Orthorhombic WNb2O6 from first principles

WNb2O6 was built from WTi2O6 (C2; itself made from TiO2 by substitution) by replacing Ti by Nb.

How was it computed?
Our DFT code relaxed the cell in PBEsol, with our DFT code's soft PAW datasets, plane waves to 420 eV, Gaussian smearing of 0.1 eV. That geometry also served for the hybrid HSE06 (our DFT code). A copy was also relaxed with the machine-learned potential MACE-MPA-0.

Computing times, on virtual CPUs of a shared AMD EPYC server
Method | k-points | One run
PBEsol (our DFT code) | 7×7×5 | 54 s on 1 CPU
r2SCAN (GPAW) | 7×7×5 | not given
HSE06 (our DFT code) | 7×7×5 | 2.2 min on 6 CPUs
MACE-MPA-0 | n/a | under 1 s on 1 CPU
PBEsol+DMFT (w2dynamics) | 8×8×6 | not given
One run is the wall time to compute the 9-atom cell from scratch, at fixed geometry with those k-points, plus any analysis of its bands, orbitals and charges, which differs between methods. DMFT's k-points and times are for primitive cells, which can have fewer atoms, and one run covers its bands and all the iterations of its loop.

HSE06 tends to make a metal's bands too wide and its moments too large, so a GGA is often nearer to measurement. The density of states is a broadened average over interpolated bands, and can be 20% or more from the value at the Fermi level itself.

Where are the atoms?
The crystal is orthorhombic (C222). Its primitive cell in POSCAR format:
WNb2O6
1.0
5.1558 -2.6544 -0.0005
5.1558 2.6544 -0.0005
0.0007 0 7.1261
O Nb W
6 2 1
Direct
0.7248 0.522 0.1803
0.1872 0.1872 0.5
0.522 0.7248 0.8197
0.478 0.2752 0.8197
0.8128 0.8128 0.5
0.2752 0.478 0.1803
0.5 0 0.6672
0 0.5 0.3328
0.5 0.5 0

What does the calculation predict?
Property | Method and value
Formation energy (eV/atom) | PBEsol gives −1.949
Volume per atom (Å³) | PBEsol gives 21.67, MACE-MPA-0 gives 20.50
Bulk modulus (GPa) | MACE-MPA-0 gives 36
Density of states at E_F (states/eV per atom) | PBEsol gives 0.70, HSE06 gives 0.43

It has no band gap in PBEsol, and the states at the Fermi level are mainly Nb d and W d. It has none in HSE06 either. Dynamical mean-field theory (PBEsol+DMFT in w2dynamics; U = 3.1 eV and J = 0.48 eV on Nb d; a static U of 8 eV on O p) describes the paramagnet at 600 K. Such results depend on U and J, and some true Mott insulators stay metals. The paramagnet is a Fermi liquid. It has a mass enhancement of 1.2 and no large unscreened d moment.

What is known of its stability?
At 0 K, MACE-MPA-0 finds no imaginary vibration in a supercell of 72 atoms.